Relaxed structures: Pt5Ag4

Films of Pt5Ag4 were cut with (100) or (110) faces. Each has the bulk's composition, and bare surfaces. Indices refer to the conventional cell of the ordered crystal (I4/mmm). On the cubic axes of the simpler crystal in which Ag and Pt aren't told apart, (100) is of the type {110} and (110) is of the type {100}. The in-plane lattice was held at the bulk's, and all atoms relaxed.

Pt5Ag4 (I4/mmm), relaxed in r2SCAN+SOC:
{"group": "I4/mmm", "cell": {"a": 8.547, "c": 3.931}, "sites": [["Ag", "8i", 0, 0.3321, 0], ["Pt", "2a", 0, 0, 0], ["Pt", "8h", 0.1654, 0.1654, 0.5]]}

The (100) surface of Pt5Ag4 (I4/mmm), 8.5 Å film, relaxed in r2SCAN:
18
Lattice="3.9205 0 0 0 8.5617 0 0 0 20.0836" pbc="T T F"
Ag 0 0 6.343
Pt 0 2.956 6.656
Pt 0 5.605 6.656
Ag 1.96 1.421 7.796
Ag 1.96 7.141 7.796
Pt 1.96 4.281 7.999
Ag 0 0 9.246
Pt 0 2.84 9.355
Pt 0 5.721 9.355
Pt 1.96 1.441 10.729
Pt 1.96 7.121 10.729
Ag 1.96 4.281 10.837
Pt 0 0 12.085
Ag 0 2.86 12.288
Ag 0 5.702 12.288
Pt 1.96 1.324 13.428
Pt 1.96 7.237 13.428
Ag 1.96 4.281 13.741

The (100) surface of Pt5Ag4 (I4/mmm), 8.5 Å film, relaxed in PBEsol:
18
Lattice="3.906 0 0 0 8.4729 0 0 0 20.0836" pbc="T T F"
Ag 0 0 6.4
Pt 0 2.919 6.683
Pt 0 5.554 6.683
Ag 1.953 1.409 7.827
Ag 1.953 7.064 7.827
Pt 1.953 4.236 8
Ag 0 0 9.259
Pt 0 2.819 9.365
Pt 0 5.654 9.365
Pt 1.953 1.417 10.719
Pt 1.953 7.056 10.719
Ag 1.953 4.236 10.824
Pt 0 0 12.083
Ag 0 2.828 12.256
Ag 0 5.645 12.256
Pt 1.953 1.318 13.401
Pt 1.953 7.155 13.401
Ag 1.953 4.236 13.684

The (100) surface of Pt5Ag4 (I4/mmm), 8.5 Å film, relaxed in r2SCAN+SOC:
18
Lattice="3.9292 0 0 0 8.5507 0 0 0 20.0836" pbc="T T F"
Ag 0 0 6.348
Pt 0 2.955 6.663
Pt 0 5.596 6.663
Ag 1.965 1.423 7.793
Ag 1.965 7.128 7.793
Pt 1.965 4.275 7.987
Ag 0 0 9.242
Pt 0 2.848 9.367
Pt 0 5.703 9.367
Pt 1.965 1.427 10.716
Pt 1.965 7.123 10.716
Ag 1.965 4.275 10.841
Pt 0 0 12.097
Ag 0 2.853 12.291
Ag 0 5.698 12.291
Pt 1.965 1.32 13.421
Pt 1.965 7.23 13.421
Ag 1.965 4.275 13.735

The (110) surface of Pt5Ag4 (I4/mmm), 12.0 Å film, relaxed in r2SCAN:
18
Lattice="3.9205 0 0 -1.9603 6.054 0 0 0 22.9819" pbc="T T F"
Ag 1.96 1.974 6.359
Ag 0 4.08 6.359
Pt 0 0 6.673
Pt 0 2.067 8.434
Pt 1.96 3.987 8.434
Pt 1.96 0 8.502
Pt 0 0 10.463
Ag 1.96 2.007 10.48
Ag 0 4.047 10.48
Pt 1.96 0 12.519
Ag 0 2.007 12.502
Ag 1.96 4.047 12.502
Pt 0 0 14.48
Pt 1.96 2.067 14.548
Pt 0 3.987 14.548
Pt 1.96 0 16.309
Ag 0 1.974 16.623
Ag 1.96 4.08 16.623

The (110) surface of Pt5Ag4 (I4/mmm), 12.0 Å film, relaxed in PBEsol:
18
Lattice="3.906 0 0 -1.953 5.9913 0 0 0 22.9819" pbc="T T F"
Ag 1.953 1.957 6.427
Ag 0 4.035 6.427
Pt 0 0 6.705
Pt 1.953 0 8.526
Pt 0 2.038 8.471
Pt 1.953 3.953 8.471
Pt 0 0 10.472
Ag 1.953 1.986 10.492
Ag 0 4.005 10.492
Pt 1.953 0 12.51
Ag 0 1.986 12.49
Ag 1.953 4.005 12.49
Pt 0 0 14.456
Pt 1.953 2.038 14.511
Pt 0 3.953 14.511
Pt 1.953 0 16.277
Ag 0 1.957 16.555
Ag 1.953 4.035 16.555

The (110) surface of Pt5Ag4 (I4/mmm), 12.0 Å film, relaxed in r2SCAN+SOC:
18
Lattice="3.9292 0 0 -1.9646 6.0463 0 0 0 22.9819" pbc="T T F"
Ag 1.965 1.969 6.367
Ag 0 4.077 6.367
Pt 0 0 6.684
Pt 0 2.061 8.435
Pt 1.965 3.986 8.435
Pt 1.965 0 8.503
Pt 0 0 10.459
Ag 1.965 2.004 10.48
Ag 0 4.043 10.48
Pt 1.965 0 12.523
Ag 0 2.004 12.502
Ag 1.965 4.043 12.502
Pt 0 0 14.479
Pt 1.965 2.061 14.547
Pt 0 3.986 14.547
Pt 1.965 0 16.298
Ag 0 1.969 16.615
Ag 1.965 4.077 16.615
